Relaxed structures: Pt4S2Se5Te

Biaxial strain was applied to Pt4S2Se5Te in the (0001) plane. Positive strain is tensile. Indices refer to the conventional cell of the ordered crystal (P3m1). The atoms and the rest of the lattice relaxed, so that the only stress is the imposed one.

Pt4S2Se5Te (P3m1), relaxed in HSE06+D3(BJ) (doubtful: it relaxed to a cell whose proportions differ from the given one's by over 8%):
{"group": "P3m1", "cell": {"a": 3.709, "c": 19.058}, "sites": [["Pt", "1a", 0, 0, 0.264], ["Pt", "1a", 0, 0, 0.5026], ["Pt", "1a", 0, 0, 0.7418], ["Pt", "1a", 0, 0, 0.9932], ["S", "1b", "1/3", "2/3", 0.3238], ["S", "1b", "1/3", "2/3", 0.5618], ["Se", "1b", "1/3", "2/3", 0.8081], ["Se", "1c", "2/3", "1/3", 0.1985], ["Se", "1c", "2/3", "1/3", 0.4372], ["Se", "1c", "2/3", "1/3", 0.6753], ["Se", "1c", "2/3", "1/3", 0.9244], ["Te", "1b", "1/3", "2/3", 0.0695]]}

Pt4S2Se5Te (P3m1), +0.5% biaxial strain in the (0001) plane, relaxed in r2SCAN+D3(BJ):
{"group": "P3m1", "cell": {"a": 3.742, "c": 20.581}, "sites": [["Pt", "1a", 0, 0, 0.268], ["Pt", "1a", 0, 0, 0.5046], ["Pt", "1a", 0, 0, 0.7404], ["Pt", "1a", 0, 0, 0.9883], ["S", "1b", "1/3", "2/3", 0.3241], ["S", "1b", "1/3", "2/3", 0.5605], ["Se", "1b", "1/3", "2/3", 0.8028], ["Se", "1c", "2/3", "1/3", 0.2062], ["Se", "1c", "2/3", "1/3", 0.4431], ["Se", "1c", "2/3", "1/3", 0.6779], ["Se", "1c", "2/3", "1/3", 0.9237], ["Te", "1b", "1/3", "2/3", 0.0604]]}

Pt4S2Se5Te (P3m1), +0.5% biaxial strain in the (0001) plane, relaxed in rVV10:
{"group": "P3m1", "cell": {"a": 3.832, "c": 20.459}, "sites": [["Pt", "1a", 0, 0, 0.2654], ["Pt", "1a", 0, 0, 0.5031], ["Pt", "1a", 0, 0, 0.7411], ["Pt", "1a", 0, 0, 0.9919], ["S", "1b", "1/3", "2/3", 0.323], ["S", "1b", "1/3", "2/3", 0.5603], ["Se", "1b", "1/3", "2/3", 0.8051], ["Se", "1c", "2/3", "1/3", 0.2022], ["Se", "1c", "2/3", "1/3", 0.4401], ["Se", "1c", "2/3", "1/3", 0.677], ["Se", "1c", "2/3", "1/3", 0.9254], ["Te", "1b", "1/3", "2/3", 0.0654]]}

Pt4S2Se5Te (P3m1), +0.5% biaxial strain in the (0001) plane, relaxed in HSE06+D3(BJ) (doubtful: it relaxed to a cell whose proportions differ from the given one's by over 8%):
{"group": "P3m1", "cell": {"a": 3.728, "c": 18.895}, "sites": [["Pt", "1a", 0, 0, 0.2635], ["Pt", "1a", 0, 0, 0.5023], ["Pt", "1a", 0, 0, 0.7419], ["Pt", "1a", 0, 0, 0.9938], ["S", "1b", "1/3", "2/3", 0.3234], ["S", "1b", "1/3", "2/3", 0.5616], ["Se", "1b", "1/3", "2/3", 0.8082], ["Se", "1c", "2/3", "1/3", 0.1981], ["Se", "1c", "2/3", "1/3", 0.4369], ["Se", "1c", "2/3", "1/3", 0.6754], ["Se", "1c", "2/3", "1/3", 0.9249], ["Te", "1b", "1/3", "2/3", 0.07]]}

Pt4S2Se5Te (P3m1), +1% biaxial strain in the (0001) plane, relaxed in r2SCAN+D3(BJ):
{"group": "P3m1", "cell": {"a": 3.76, "c": 20.372}, "sites": [["Pt", "1a", 0, 0, 0.2673], ["Pt", "1a", 0, 0, 0.5042], ["Pt", "1a", 0, 0, 0.7406], ["Pt", "1a", 0, 0, 0.9893], ["S", "1b", "1/3", "2/3", 0.3235], ["S", "1b", "1/3", "2/3", 0.5602], ["Se", "1b", "1/3", "2/3", 0.8031], ["Se", "1c", "2/3", "1/3", 0.2054], ["Se", "1c", "2/3", "1/3", 0.4426], ["Se", "1c", "2/3", "1/3", 0.6779], ["Se", "1c", "2/3", "1/3", 0.9243], ["Te", "1b", "1/3", "2/3", 0.0614]]}

Pt4S2Se5Te (P3m1), +1% biaxial strain in the (0001) plane, relaxed in rVV10:
{"group": "P3m1", "cell": {"a": 3.851, "c": 20.29}, "sites": [["Pt", "1a", 0, 0, 0.2649], ["Pt", "1a", 0, 0, 0.5028], ["Pt", "1a", 0, 0, 0.7412], ["Pt", "1a", 0, 0, 0.9926], ["S", "1b", "1/3", "2/3", 0.3226], ["S", "1b", "1/3", "2/3", 0.5601], ["Se", "1b", "1/3", "2/3", 0.8053], ["Se", "1c", "2/3", "1/3", 0.2017], ["Se", "1c", "2/3", "1/3", 0.4398], ["Se", "1c", "2/3", "1/3", 0.677], ["Se", "1c", "2/3", "1/3", 0.9259], ["Te", "1b", "1/3", "2/3", 0.066]]}

Pt4S2Se5Te (P3m1), +1% biaxial strain in the (0001) plane, relaxed in HSE06+D3(BJ) (doubtful: it relaxed to a cell whose proportions differ from the given one's by over 8%):
{"group": "P3m1", "cell": {"a": 3.747, "c": 18.75}, "sites": [["Pt", "1a", 0, 0, 0.2632], ["Pt", "1a", 0, 0, 0.5021], ["Pt", "1a", 0, 0, 0.742], ["Pt", "1a", 0, 0, 0.9943], ["S", "1b", "1/3", "2/3", 0.323], ["S", "1b", "1/3", "2/3", 0.5614], ["Se", "1b", "1/3", "2/3", 0.8083], ["Se", "1c", "2/3", "1/3", 0.1978], ["Se", "1c", "2/3", "1/3", 0.4368], ["Se", "1c", "2/3", "1/3", 0.6755], ["Se", "1c", "2/3", "1/3", 0.9253], ["Te", "1b", "1/3", "2/3", 0.0703]]}

Pt4S2Se5Te (P3m1), +1.5% biaxial strain in the (0001) plane, relaxed in r2SCAN+D3(BJ):
{"group": "P3m1", "cell": {"a": 3.779, "c": 20.155}, "sites": [["Pt", "1a", 0, 0, 0.2667], ["Pt", "1a", 0, 0, 0.5038], ["Pt", "1a", 0, 0, 0.7407], ["Pt", "1a", 0, 0, 0.9902], ["S", "1b", "1/3", "2/3", 0.3232], ["S", "1b", "1/3", "2/3", 0.56], ["Se", "1b", "1/3", "2/3", 0.8034], ["Se", "1c", "2/3", "1/3", 0.2047], ["Se", "1c", "2/3", "1/3", 0.4421], ["Se", "1c", "2/3", "1/3", 0.6778], ["Se", "1c", "2/3", "1/3", 0.9249], ["Te", "1b", "1/3", "2/3", 0.0623]]}

Pt4S2Se5Te (P3m1), +1.5% biaxial strain in the (0001) plane, relaxed in rVV10:
{"group": "P3m1", "cell": {"a": 3.87, "c": 20.128}, "sites": [["Pt", "1a", 0, 0, 0.2645], ["Pt", "1a", 0, 0, 0.5026], ["Pt", "1a", 0, 0, 0.7413], ["Pt", "1a", 0, 0, 0.9931], ["S", "1b", "1/3", "2/3", 0.3223], ["S", "1b", "1/3", "2/3", 0.5599], ["Se", "1b", "1/3", "2/3", 0.8054], ["Se", "1c", "2/3", "1/3", 0.2014], ["Se", "1c", "2/3", "1/3", 0.4395], ["Se", "1c", "2/3", "1/3", 0.6771], ["Se", "1c", "2/3", "1/3", 0.9264], ["Te", "1b", "1/3", "2/3", 0.0665]]}

Pt4S2Se5Te (P3m1), +1.5% biaxial strain in the (0001) plane, relaxed in HSE06+D3(BJ):
{"group": "P3m1", "cell": {"a": 3.765, "c": 18.618}, "sites": [["Pt", "1a", 0, 0, 0.2629], ["Pt", "1a", 0, 0, 0.502], ["Pt", "1a", 0, 0, 0.7421], ["Pt", "1a", 0, 0, 0.9946], ["S", "1b", "1/3", "2/3", 0.3228], ["S", "1b", "1/3", "2/3", 0.5611], ["Se", "1b", "1/3", "2/3", 0.8083], ["Se", "1c", "2/3", "1/3", 0.1977], ["Se", "1c", "2/3", "1/3", 0.4367], ["Se", "1c", "2/3", "1/3", 0.6757], ["Se", "1c", "2/3", "1/3", 0.9257], ["Te", "1b", "1/3", "2/3", 0.0705]]}

Pt4S2Se5Te (P3m1), +1.5% biaxial strain in the (0001) plane, other dimensions held, relaxed in r2SCAN+D3(BJ):
{"group": "P3m1", "cell": {"a": 3.779, "c": 20.776}, "sites": [["Pt", "1a", 0, 0, 0.2687], ["Pt", "1a", 0, 0, 0.5049], ["Pt", "1a", 0, 0, 0.7401], ["Pt", "1a", 0, 0, 0.9876], ["S", "1b", "1/3", "2/3", 0.3236], ["S", "1b", "1/3", "2/3", 0.5596], ["Se", "1b", "1/3", "2/3", 0.8012], ["Se", "1c", "2/3", "1/3", 0.2084], ["Se", "1c", "2/3", "1/3", 0.4448], ["Se", "1c", "2/3", "1/3", 0.6789], ["Se", "1c", "2/3", "1/3", 0.9241], ["Te", "1b", "1/3", "2/3", 0.058]]}

Pt4S2Se5Te (P3m1), +1.5% biaxial strain in the (0001) plane, other dimensions held, relaxed in rVV10:
{"group": "P3m1", "cell": {"a": 3.87, "c": 20.636}, "sites": [["Pt", "1a", 0, 0, 0.2656], ["Pt", "1a", 0, 0, 0.5033], ["Pt", "1a", 0, 0, 0.7411], ["Pt", "1a", 0, 0, 0.9915], ["S", "1b", "1/3", "2/3", 0.3221], ["S", "1b", "1/3", "2/3", 0.5594], ["Se", "1b", "1/3", "2/3", 0.8039], ["Se", "1c", "2/3", "1/3", 0.2037], ["Se", "1c", "2/3", "1/3", 0.4415], ["Se", "1c", "2/3", "1/3", 0.6782], ["Se", "1c", "2/3", "1/3", 0.9262], ["Te", "1b", "1/3", "2/3", 0.0635]]}

Pt4S2Se5Te (P3m1), +1.5% biaxial strain in the (0001) plane, other dimensions held, relaxed in HSE06+D3(BJ) (doubtful: it relaxed to a cell whose proportions differ from the given one's by over 8%):
{"group": "P3m1", "cell": {"a": 3.765, "c": 19.053}, "sites": [["Pt", "1a", 0, 0, 0.2631], ["Pt", "1a", 0, 0, 0.5024], ["Pt", "1a", 0, 0, 0.7424], ["Pt", "1a", 0, 0, 0.9936], ["S", "1b", "1/3", "2/3", 0.3218], ["S", "1b", "1/3", "2/3", 0.5606], ["Se", "1b", "1/3", "2/3", 0.8074], ["Se", "1c", "2/3", "1/3", 0.1989], ["Se", "1c", "2/3", "1/3", 0.4383], ["Se", "1c", "2/3", "1/3", 0.6771], ["Se", "1c", "2/3", "1/3", 0.9259], ["Te", "1b", "1/3", "2/3", 0.0684]]}
